Relaxed structures: Sc3Pd4Zn2

In Sc3Pd4Zn2, every Pd atom was replaced by Ni or Pt. Each began in the structure of Sc3Pd4Zn2, and the atoms and the lattice relaxed within its symmetry.

Sc3Pd4Zn2 (C2/m), relaxed in PBEsol (our DFT code):
{"group": "C2/m", "cell": {"a": 7.838, "b": 4.598, "c": 8.3, "beta": 98.98}, "sites": [["Pd", "4i", 0.0404, 0, 0.3337], ["Pd", "4i", 0.1789, 0.5, 0.1006], ["Sc", "2a", 0, 0, 0], ["Sc", "4i", 0.1351, 0.5, 0.7538], ["Zn", "4i", 0.2217, 0.5, 0.4153]]}

Sc3Pd4Zn2 (C2/m), relaxed in r2SCAN+rVV10 (our DFT code):
{"group": "C2/m", "cell": {"a": 7.878, "b": 4.609, "c": 8.333, "beta": 99.1}, "sites": [["Pd", "4i", 0.0417, 0, 0.3335], ["Pd", "4i", 0.1793, 0.5, 0.1012], ["Sc", "2a", 0, 0, 0], ["Sc", "4i", 0.1338, 0.5, 0.7532], ["Zn", "4i", 0.2239, 0.5, 0.4152]]}

Sc3Pd4Zn2 (C2/m), relaxed in HSE06 (our DFT code):
{"group": "C2/m", "cell": {"a": 7.902, "b": 4.658, "c": 8.43, "beta": 99.12}, "sites": [["Pd", "4i", 0.0407, 0, 0.3309], ["Pd", "4i", 0.178, 0.5, 0.1019], ["Sc", "2a", 0, 0, 0], ["Sc", "4i", 0.134, 0.5, 0.7571], ["Zn", "4i", 0.2246, 0.5, 0.4156]]}

Sc3Pd4Zn2 (C2/m), relaxed in HISS+SOC (our DFT code):
{"group": "C2/m", "cell": {"a": 7.902, "b": 4.649, "c": 8.423, "beta": 99.17}, "sites": [["Pd", "4i", 0.0406, 0, 0.3307], ["Pd", "4i", 0.178, 0.5, 0.103], ["Sc", "2a", 0, 0, 0], ["Sc", "4i", 0.1334, 0.5, 0.7561], ["Zn", "4i", 0.2258, 0.5, 0.4162]]}

Sc3Pd4Zn2 (C2/m), relaxed in vdW-DF (SIESTA):
{"group": "C2/m", "cell": {"a": 8.084, "b": 4.731, "c": 8.571, "beta": 98.89}, "sites": [["Pd", "4i", 0.0431, 0, 0.3295], ["Pd", "4i", 0.1799, 0.5, 0.0969], ["Sc", "2a", 0, 0, 0], ["Sc", "4i", 0.134, 0.5, 0.7577], ["Zn", "4i", 0.2239, 0.5, 0.4151]]}

Sc3Ni4Zn2 (C2/m), relaxed in PBEsol (our DFT code):
{"group": "C2/m", "cell": {"a": 7.525, "b": 4.388, "c": 7.89, "beta": 97.78}, "sites": [["Ni", "4i", 0.0406, 0, 0.346], ["Ni", "4i", 0.1778, 0.5, 0.0992], ["Sc", "2a", 0, 0, 0], ["Sc", "4i", 0.1366, 0.5, 0.7571], ["Zn", "4i", 0.2184, 0.5, 0.4107]]}

Sc3Ni4Zn2 (C2/m), relaxed in r2SCAN+rVV10 (our DFT code):
{"group": "C2/m", "cell": {"a": 7.552, "b": 4.403, "c": 7.914, "beta": 98.12}, "sites": [["Ni", "4i", 0.0412, 0, 0.3453], ["Ni", "4i", 0.178, 0.5, 0.1007], ["Sc", "2a", 0, 0, 0], ["Sc", "4i", 0.1355, 0.5, 0.7561], ["Zn", "4i", 0.2207, 0.5, 0.411]]}

Sc3Ni4Zn2 (C2/m), relaxed in HSE06 (our DFT code):
{"group": "C2/m", "cell": {"a": 7.554, "b": 4.467, "c": 8.043, "beta": 99.18}, "sites": [["Ni", "4i", 0.0419, 0, 0.3322], ["Ni", "4i", 0.1772, 0.5, 0.1025], ["Sc", "2a", 0, 0, 0], ["Sc", "4i", 0.1328, 0.5, 0.7584], ["Zn", "4i", 0.2289, 0.5, 0.4128]]}

Sc3Ni4Zn2 (C2/m), relaxed in HISS+SOC (our DFT code):
{"group": "C2/m", "cell": {"a": 7.537, "b": 4.456, "c": 8.032, "beta": 99.52}, "sites": [["Ni", "4i", 0.0425, 0, 0.3298], ["Ni", "4i", 0.1777, 0.5, 0.1039], ["Sc", "2a", 0, 0, 0], ["Sc", "4i", 0.131, 0.5, 0.7573], ["Zn", "4i", 0.2323, 0.5, 0.4134]]}

Sc3Ni4Zn2 (C2/m), relaxed in vdW-DF (SIESTA):
{"group": "C2/m", "cell": {"a": 7.747, "b": 4.516, "c": 8.135, "beta": 98.02}, "sites": [["Ni", "4i", 0.0426, 0, 0.3396], ["Ni", "4i", 0.1784, 0.5, 0.0986], ["Sc", "2a", 0, 0, 0], ["Sc", "4i", 0.1351, 0.5, 0.759], ["Zn", "4i", 0.2215, 0.5, 0.4103]]}

Sc3Pt4Zn2 (C2/m), relaxed in PBEsol (our DFT code):
{"group": "C2/m", "cell": {"a": 7.771, "b": 4.627, "c": 8.397, "beta": 100.2}, "sites": [["Pt", "4i", 0.0416, 0, 0.3275], ["Pt", "4i", 0.1784, 0.5, 0.1011], ["Sc", "2a", 0, 0, 0], ["Sc", "4i", 0.1341, 0.5, 0.7576], ["Zn", "4i", 0.2263, 0.5, 0.416]]}

Sc3Pt4Zn2 (C2/m), relaxed in r2SCAN+rVV10 (our DFT code):
{"group": "C2/m", "cell": {"a": 7.804, "b": 4.636, "c": 8.447, "beta": 100.47}, "sites": [["Pt", "4i", 0.0443, 0, 0.3267], ["Pt", "4i", 0.1793, 0.5, 0.1013], ["Sc", "2a", 0, 0, 0], ["Sc", "4i", 0.1322, 0.5, 0.7578], ["Zn", "4i", 0.2304, 0.5, 0.415]]}

Sc3Pt4Zn2 (C2/m), relaxed in HSE06 (our DFT code):
{"group": "C2/m", "cell": {"a": 7.824, "b": 4.671, "c": 8.517, "beta": 100.49}, "sites": [["Pt", "4i", 0.0427, 0, 0.3236], ["Pt", "4i", 0.1785, 0.5, 0.1018], ["Sc", "2a", 0, 0, 0], ["Sc", "4i", 0.1327, 0.5, 0.7607], ["Zn", "4i", 0.2316, 0.5, 0.4157]]}

Sc3Pt4Zn2 (C2/m), relaxed in HISS+SOC (our DFT code):
{"group": "C2/m", "cell": {"a": 7.814, "b": 4.658, "c": 8.479, "beta": 100.71}, "sites": [["Pt", "4i", 0.0424, 0, 0.3231], ["Pt", "4i", 0.1791, 0.5, 0.103], ["Sc", "2a", 0, 0, 0], ["Sc", "4i", 0.1324, 0.5, 0.76], ["Zn", "4i", 0.233, 0.5, 0.416]]}

Sc3Pt4Zn2 (C2/m), relaxed in vdW-DF (SIESTA):
{"group": "C2/m", "cell": {"a": 7.987, "b": 4.749, "c": 8.713, "beta": 100.45}, "sites": [["Pt", "4i", 0.0465, 0, 0.3215], ["Pt", "4i", 0.1797, 0.5, 0.0979], ["Sc", "2a", 0, 0, 0], ["Sc", "4i", 0.1309, 0.5, 0.7617], ["Zn", "4i", 0.2319, 0.5, 0.4158]]}

Sc3Ni4Zn2 (C2/m), held on the lattice of Sc3Pd4Zn2, relaxed in r2SCAN (our DFT code):
{"group": "C2/m", "cell": {"a": 7.913, "b": 4.628, "c": 8.373, "beta": 99.21}, "sites": [["Ni", "4i", 0.0571, 0, 0.3254], ["Ni", "4i", 0.1802, 0.5, 0.1046], ["Sc", "2a", 0, 0, 0], ["Sc", "4i", 0.1254, 0.5, 0.7603], ["Zn", "4i", 0.2461, 0.5, 0.4088]]}

Sc3Ni4Zn2 (C2/m), held on the lattice of Sc3Pd4Zn2, relaxed in PBEsol (our DFT code):
{"group": "C2/m", "cell": {"a": 7.838, "b": 4.598, "c": 8.3, "beta": 98.98}, "sites": [["Ni", "4i", 0.0534, 0, 0.3303], ["Ni", "4i", 0.1785, 0.5, 0.1015], ["Sc", "2a", 0, 0, 0], ["Sc", "4i", 0.1278, 0.5, 0.7599], ["Zn", "4i", 0.2395, 0.5, 0.4077]]}

Sc3Ni4Zn2 (C2/m), held on the lattice of Sc3Pd4Zn2, relaxed in r2SCAN+rVV10 (our DFT code):
{"group": "C2/m", "cell": {"a": 7.878, "b": 4.609, "c": 8.334, "beta": 99.1}, "sites": [["Ni", "4i", 0.0551, 0, 0.328], ["Ni", "4i", 0.1801, 0.5, 0.1041], ["Sc", "2a", 0, 0, 0], ["Sc", "4i", 0.1263, 0.5, 0.7592], ["Zn", "4i", 0.2435, 0.5, 0.4089]]}

Sc3Ni4Zn2 (C2/m), held on the lattice of Sc3Pd4Zn2, relaxed in HSE06 (our DFT code):
{"group": "C2/m", "cell": {"a": 7.902, "b": 4.658, "c": 8.43, "beta": 99.13}, "sites": [["Ni", "4i", 0.0549, 0, 0.3182], ["Ni", "4i", 0.1764, 0.5, 0.1042], ["Sc", "2a", 0, 0, 0], ["Sc", "4i", 0.1264, 0.5, 0.7636], ["Zn", "4i", 0.2451, 0.5, 0.4099]]}

Sc3Ni4Zn2 (C2/m), held on the lattice of Sc3Pd4Zn2, relaxed in HISS+SOC (our DFT code):
{"group": "C2/m", "cell": {"a": 7.902, "b": 4.649, "c": 8.422, "beta": 99.18}, "sites": [["Ni", "4i", 0.054, 0, 0.3175], ["Ni", "4i", 0.1768, 0.5, 0.1059], ["Sc", "2a", 0, 0, 0], ["Sc", "4i", 0.1259, 0.5, 0.763], ["Zn", "4i", 0.2466, 0.5, 0.4105]]}

Sc3Ni4Zn2 (C2/m), held on the lattice of Sc3Pd4Zn2, relaxed in vdW-DF (SIESTA):
{"group": "C2/m", "cell": {"a": 8.082, "b": 4.731, "c": 8.573, "beta": 98.89}, "sites": [["Ni", "4i", 0.0564, 0, 0.3206], ["Ni", "4i", 0.1803, 0.5, 0.1005], ["Sc", "2a", 0, 0, 0], ["Sc", "4i", 0.1275, 0.5, 0.765], ["Zn", "4i", 0.2406, 0.5, 0.4093]]}
